Relaxed structures: CaO

Films of CaO with (001) faces were cut to different thicknesses. Each has the bulk's composition, and bare surfaces. The in-plane lattice was held at the bulk's, and all atoms relaxed.

The (001) surface of CaO (Fm-3m), 4.8 Å film, relaxed in PBE (VASP):
4
Lattice="3.4218 0 0 0 3.4218 0 0 0 15.4196" pbc="T T F"
Ca 1.711 1.711 6.535
O 0 0 6.565
Ca 0 0 8.884
O 1.711 1.711 8.854

The (001) surface of CaO (Fm-3m), 9.7 Å film, relaxed in PBE (VASP):
8
Lattice="3.4218 0 0 0 3.4218 0 0 0 20.2587" pbc="T T F"
Ca 1.711 1.711 6.533
O 0 0 6.551
Ca 0 0 8.916
O 1.711 1.711 8.904
Ca 1.711 1.711 11.342
O 0 0 11.355
Ca 0 0 13.726
O 1.711 1.711 13.708

The (001) surface of CaO (Fm-3m), 14.5 Å film, relaxed in PBE (VASP):
12
Lattice="3.4218 0 0 0 3.4218 0 0 0 25.0979" pbc="T T F"
O 0 0 6.548
Ca 1.711 1.711 6.531
Ca 0 0 8.915
O 1.711 1.711 8.905
O 0 0 11.342
Ca 1.711 1.711 11.338
Ca 0 0 13.76
O 1.711 1.711 13.756
O 0 0 16.193
Ca 1.711 1.711 16.183
O 1.711 1.711 18.55
Ca 0 0 18.567

The (001) surface of CaO (Fm-3m), 19.4 Å film, relaxed in PBE (VASP):
16
Lattice="3.4218 0 0 0 3.4218 0 0 0 29.9371" pbc="T T F"
O 0 0 6.545
Ca 1.711 1.711 6.528
Ca 0 0 8.911
O 1.711 1.711 8.902
O 0 0 11.339
Ca 1.711 1.711 11.335
Ca 0 0 13.758
O 1.711 1.711 13.757
O 0 0 16.18
Ca 1.711 1.711 16.179
Ca 0 0 18.602
O 1.711 1.711 18.598
O 0 0 21.035
Ca 1.711 1.711 21.026
Ca 0 0 23.409
O 1.711 1.711 23.392
